SrFeVF10 (Pc)

The starting structure is that of CaFe2F10 (Pc), with the Fe on one of its sites replaced by V, and Ca replaced by Sr.

VASP relaxed the atoms and the lattice in PBE+U, with PBE PAW potentials (F, V_pv, Fe_pv, Sr_sv), a 520 eV cutoff, Gaussian smearing of 0.05 eV, U = 3.25 eV on V d, U = 5.3 eV on Fe d and 4×2×3 k-points along the computed cell's own vectors. r2SCAN was run once at that geometry, with no U, from the same starting spins. The spins are collinear and spin–orbit coupling is left out, so no moment has an orbital part. An atom's moment is the part within a sphere round it, so the atoms' moments needn't add up to the cell's. In a test, such moments on V to Ni lay typically 0.2 to 0.4 μB from measured ordered moments. In a test, a search of spin orders like the one below ended with antiparallel spins for three in four known antiferromagnets, and with parallel ones for seven in eight ferromagnets.

Computing times, on virtual CPUs of a shared server
Method | k-points | Work | Runs | Total CPU time
PBE+U (VASP) | 4×2×3 | 1 cell of 26 atoms, relaxed | 10 | 24 h
r2SCAN (VASP) | 4×2×3 | 1 cell of 26 atoms, fixed geometry | 1 | 13 h
A total includes any relaxation, mostly from another method's geometry, and further runs for band edges, spin states, other properties or references, whose cells and meshes can differ.

The PBE+U formation energy is against the pure elements, each relaxed by the same method but with no U on V or Fe. It includes the fitted corrections of Wang et al. (2021) that the Materials Project uses: −0.462 eV for each F, −1.700 eV for each V and −2.256 eV for each Fe. In a test on known compounds, such values lay typically 0.05 eV per atom from measured enthalpies, and over 0.18 in one case of ten. It doesn't show whether the crystal is stable against other compounds.

Net spin moment of the 26-atom cell: PBE+U gives 0.00 μB, r2SCAN gives 0.00 μB
Formation energy: PBE+U gives −3.014 eV/atom
Volume: PBE+U gives 16.99 Å³ per atom

In PBE+U the state given has antiparallel spins that cancel, and a gap at the computed k-points. Its spins started with sizes of 3 μB on V and 5 μB on Fe. The crystal was first relaxed from a start with parallel spins, and two other patterns of signs were then tried at that geometry. The lower lay 15 meV per atom of Fe or V below the first state, so it was relaxed in its turn and is the one given. The first had parallel spins, with a net moment of 10.00 μB for this cell. An order that wasn't tried may lie lower. The relaxation kept the symmetry of the atoms and their starting spins. Any distortions of under 0.02 Å were then averaged out.

The crystal is monoclinic (Pc). Its 26-atom cell in fractional coordinates:
a, b, c = 5.775, 10.595, 7.677 Å; α, β, γ = 90°, 109.83°, 90°
F 0.6436 0.1159 0.568
F 0.3601 0.6092 0.9162
F 0.3601 0.3908 0.4162
F 0.6436 0.8841 0.068
F 0.6785 0.8797 0.5142
F 0.3299 0.3704 0.9997
F 0.3299 0.6296 0.4997
F 0.6785 0.1203 0.0142
F 0.889 0.6387 0.8017
F 0.1102 0.1267 0.7072
F 0.1102 0.8733 0.2072
F 0.889 0.3613 0.3017
F 0.846 0.3982 0.8565
F 0.1529 0.8955 0.6356
F 0.1529 0.1045 0.1356
F 0.846 0.6018 0.3565
F 0.878 0.9464 0.8506
F 0.1061 0.4567 0.6446
F 0.1061 0.5433 0.1446
F 0.878 0.0536 0.3506
V 0.1017 0.4994 0.8963
V 0.1017 0.5006 0.3963
Fe 0.8995 0.0052 0.6086
Fe 0.8995 0.9948 0.1086
Sr 0.5336 0.7688 0.7553
Sr 0.5336 0.2312 0.2553

Spin moments in μB, in the same order of atoms:
PBE+U: 0.00 −0.02 0.02 0.00 0.00 0.01 −0.01 0.00 0.02 −0.01 0.01 −0.02 −0.04 −0.02 0.02 0.04 0.00 0.00 0.00 0.00 0.98 −0.98 −3.74 3.74 0.00 0.00
r2SCAN: −0.06 −0.03 0.03 0.06 −0.04 0.02 −0.02 0.04 0.02 −0.09 0.09 −0.02 −0.05 −0.07 0.07 0.05 0.00 0.00 0.00 0.00 0.93 −0.92 −3.47 3.47 0.00 0.00